Relaxed structures: Fe3Co5

In Fe3Co5, every Fe atom was replaced by Cu or Ru. Each began in the structure of Fe3Co5, and the atoms and the lattice relaxed within its symmetry.

Ru3Co5 (Pmm2), spin-polarized, relaxed in PBE (VASP):
{"group": "Pmm2", "cell": {"a": 2.614, "b": 4.111, "c": 8.874}, "sites": [["Co", "1a", 0, 0, 0.0338], ["Co", "1b", 0, 0.5, 0.2035], ["Co", "1c", 0.5, 0, 0.8016], ["Co", "1d", 0.5, 0.5, 0.4549], ["Co", "1d", 0.5, 0.5, 0.966], ["Ru", "1a", 0, 0, 0.5409], ["Ru", "1b", 0, 0.5, 0.7144], ["Ru", "1c", 0.5, 0, 0.285]]}

Ru3Co5 (Pmm2), held on the lattice of Fe3Co5, spin-polarized, relaxed in PBE (VASP):
{"group": "Pmm2", "cell": {"a": 2.823, "b": 4.005, "c": 8.029}, "sites": [["Co", "1a", 0, 0, 0.0208], ["Co", "1b", 0, 0.5, 0.2136], ["Co", "1c", 0.5, 0, 0.794], ["Co", "1d", 0.5, 0.5, 0.4599], ["Co", "1d", 0.5, 0.5, 0.98], ["Ru", "1a", 0, 0, 0.5349], ["Ru", "1b", 0, 0.5, 0.7258], ["Ru", "1c", 0.5, 0, 0.2711]]}
